Hg2PbP2 (Cmcm)

Hg2PbP2 was derived from Au2PbP2 (Cmcm) by replacing Au by Hg.

The geometry is from PBEsol (VASP, 450 eV cutoff) under symmetry constraints. Values from the machine-learned potential PET-OMAD-S follow a separate relaxation.

Computing times, on virtual CPUs of a shared server
Method | k-points | One run
PBEsol (VASP) | 10×10×3 | 2.2 min on 4 CPUs
LAK (VASP) | 10×10×3 | 3.2 min on 12 CPUs
PET-OMAD-S | n/a | under 1 s on 1 CPU
One run is the wall time to compute the 10-atom cell from scratch, at fixed geometry with those k-points, plus any analysis of its bands, orbitals and charges, which differs between methods.

An atom moved by 1.6 Å as the cell relaxed, so its bonds may not be those that it was built with. A machine-learned potential finds that this structure, once disturbed, distorts and gains at least 52 meV per atom. The density of states is a broadened average over interpolated bands, and can be 20% or more from the value at the Fermi level itself. The formation energy's elemental references include orthorhombic P.

data_Hg2PbP2
_symmetry_space_group_name_H-M 'Cmcm'
_symmetry_Int_Tables_number 63
_cell_length_a 3.229
_cell_length_b 13.18
_cell_length_c 10.898
_cell_angle_alpha 90
_cell_angle_beta 90
_cell_angle_gamma 90
loop_
_atom_site_label
_atom_site_fract_x
_atom_site_fract_y
_atom_site_fract_z
P1 0 0.219 0.5557
Hg1 0 0 0
Hg2 0 0.6588 0.25
Pb1 0 0.4399 0.25

Property | Method and value
Formation energy (eV/atom) | PBEsol gives 0.084, PET-OMAD-S gives 0.081
Volume per atom (Å³) | PBEsol gives 23.19, PET-OMAD-S gives 23.29
Density of states at E_F (states/eV per atom) | PBEsol gives 0.29

It has no band gap in PBEsol. With 13×13×4 k-points in place of 10×10×3, PBEsol gives a density of states at E_F of 0.34 states/eV per atom. Local-orbital PBE in the program SIESTA disagrees on the formation energy, giving −0.055 eV/atom.

At 0 K, PET-OMAD-S finds almost no stiffness against one strain. In PBEsol it is unstable against its elements.